Computed properties of ScAg2Ga2 (I4/mmm)

This crystal was built from YAg2Si2 (I4/mmm) by replacing Si by Ga, then replacing Y by Sc.

How was it computed?
We optimised the atoms and lattice with plane-wave r2SCAN in our DFT code, keeping the symmetry. For comparison we relaxed it with the hybrid HSE06 (our DFT code) and PBEsol (our DFT code).

Computing times, on virtual CPUs of a shared AMD EPYC server
Method | k-points | One run
r2SCAN (our DFT code) | 9×9×9 | 38 s on 1 CPU
r2SCAN (VASP) | 9×9×9 | not given
PBEsol (our DFT code) | 9×9×9 | 38 s on 1 CPU
revTPSS (VASP) | 9×9×9 | not given
mBEEF (VASP) | 9×9×9 | not given
HSE06 (our DFT code) | 7×7×7 | 32 s on 4 CPUs
HSE12s (our DFT code) | 7×7×7 | 34 s on 4 CPUs
One run is the wall time to compute the 5-atom cell from scratch, at fixed geometry with those k-points, plus any analysis of its bands, orbitals and charges, which differs between methods.

A machine-learned potential finds that this structure, once disturbed, distorts and gains at least 74 meV per atom. HSE06 tends to make a metal's bands too wide and its moments too large, so a GGA is often nearer to measurement. The density of states is a broadened average over interpolated bands, and can be 20% or more from the value at the Fermi level itself.

What does the calculation predict?
Formation energy (eV/atom): r2SCAN gives −0.246, HSE06 gives −0.240, PBEsol gives −0.264
Volume per atom (Å³): r2SCAN gives 18.45, HSE06 gives 18.74, PBEsol gives 18.01
Density of states at E_F (states/eV per atom): r2SCAN gives 0.61, HSE06 gives 0.49, PBEsol gives 0.66
Highest phonon at Γ (cm⁻¹): r2SCAN gives 270, HSE06 gives 260, PBEsol gives 275

It has no band gap in r2SCAN, and the states at the Fermi level are mainly Sc d and Ga p. It has none in HSE06 or HSE12s either.

What is known of its stability?
At 0 K, r2SCAN finds no imaginary vibration at the zone centre, though PBEsol finds it unstable against strain.

Where are the atoms?
The crystal is tetragonal (I4/mmm). Its primitive cell in POSCAR format:
ScAg2Ga2
1.0
0 -4.0091 0
-4.0091 0 0
2.0045 -2.0045 -5.739
Ga Sc Ag
2 1 2
Direct
0.3974 0.6026 0.2053
0.6026 0.3974 0.7947
0 0 0
0.75 0.75 0.5
0.25 0.25 0.5